Relaxed structures: Al4HfZrC5

Biaxial strain was applied to Al4HfZrC5 in the (0001) plane. Positive strain is tensile. The atoms and the rest of the lattice relaxed, so that the only stress is the imposed one.

Al4HfZrC5 (R3m), -1.6% biaxial strain in the (0001) plane, relaxed in PBE (VASP):
{"group": "Cm", "cell": {"a": 5.694, "b": 3.287, "c": 13.91, "beta": 97.83}, "sites": [["Al", "2a", 0.0885, 0, 0.2657], ["Al", "2a", 0.1893, 0, 0.5678], ["Al", "2a", 0.3106, 0.5, 0.4318], ["Al", "2a", 0.4114, 0.5, 0.7339], ["C", "2a", 0.0007, 0, 0.002], ["C", "2a", 0.1357, 0, 0.4072], ["C", "2a", 0.2331, 0.5, 0.1993], ["C", "2a", 0.2666, 0, 0.7995], ["C", "2a", 0.3641, 0.5, 0.5922], ["Hf", "2a", 0.3662, 0, 0.0986], ["Zr", "2a", 0.134, 0.5, 0.9021]]}

Al4HfZrC5 (R3m), -0.8% biaxial strain in the (0001) plane, relaxed in PBE (VASP):
{"group": "Cm", "cell": {"a": 5.74, "b": 3.314, "c": 13.866, "beta": 97.93}, "sites": [["Al", "2a", 0.0884, 0, 0.2655], ["Al", "2a", 0.1893, 0, 0.5679], ["Al", "2a", 0.3106, 0.5, 0.4317], ["Al", "2a", 0.4114, 0.5, 0.734], ["C", "2a", 0.0007, 0, 0.002], ["C", "2a", 0.1358, 0, 0.4075], ["C", "2a", 0.233, 0.5, 0.1992], ["C", "2a", 0.2666, 0, 0.7997], ["C", "2a", 0.364, 0.5, 0.5919], ["Hf", "2a", 0.3662, 0, 0.0985], ["Zr", "2a", 0.134, 0.5, 0.9021]]}

Al4HfZrC5 (R3m), +0.8% biaxial strain in the (0001) plane, relaxed in PBE (VASP):
{"group": "R3m", "cell": {"a": 3.368, "c": 40.922}, "sites": [["Al", "3a", 0, 0, 0.0885], ["Al", "3a", 0, 0, 0.1895], ["Al", "3a", 0, 0, 0.8107], ["Al", "3a", 0, 0, 0.9116], ["C", "3a", 0, 0, 0.1362], ["C", "3a", 0, 0, 0.2671], ["C", "3a", 0, 0, 0.7333], ["C", "3a", 0, 0, 0.864], ["C", "3a", 0, 0, 0.9993], ["Hf", "3a", 0, 0, 0.6339], ["Zr", "3a", 0, 0, 0.366]]}

Al4HfZrC5 (R3m), +1.6% biaxial strain in the (0001) plane, relaxed in PBE (VASP):
{"group": "R3m", "cell": {"a": 3.394, "c": 40.785}, "sites": [["Al", "3a", 0, 0, 0.0885], ["Al", "3a", 0, 0, 0.1895], ["Al", "3a", 0, 0, 0.8107], ["Al", "3a", 0, 0, 0.9117], ["C", "3a", 0, 0, 0.1363], ["C", "3a", 0, 0, 0.2671], ["C", "3a", 0, 0, 0.7333], ["C", "3a", 0, 0, 0.864], ["C", "3a", 0, 0, 0.9993], ["Hf", "3a", 0, 0, 0.6339], ["Zr", "3a", 0, 0, 0.366]]}

Al4HfZrC5 (R3m), +1.6% biaxial strain in the (0001) plane, other dimensions held, relaxed in PBE (VASP):
{"group": "R3m", "cell": {"a": 3.394, "c": 41.055}, "sites": [["Al", "3a", 0, 0, 0.0885], ["Al", "3a", 0, 0, 0.1895], ["Al", "3a", 0, 0, 0.8107], ["Al", "3a", 0, 0, 0.9117], ["C", "3a", 0, 0, 0.1362], ["C", "3a", 0, 0, 0.2672], ["C", "3a", 0, 0, 0.7332], ["C", "3a", 0, 0, 0.864], ["C", "3a", 0, 0, 0.9993], ["Hf", "3a", 0, 0, 0.6339], ["Zr", "3a", 0, 0, 0.3659]]}
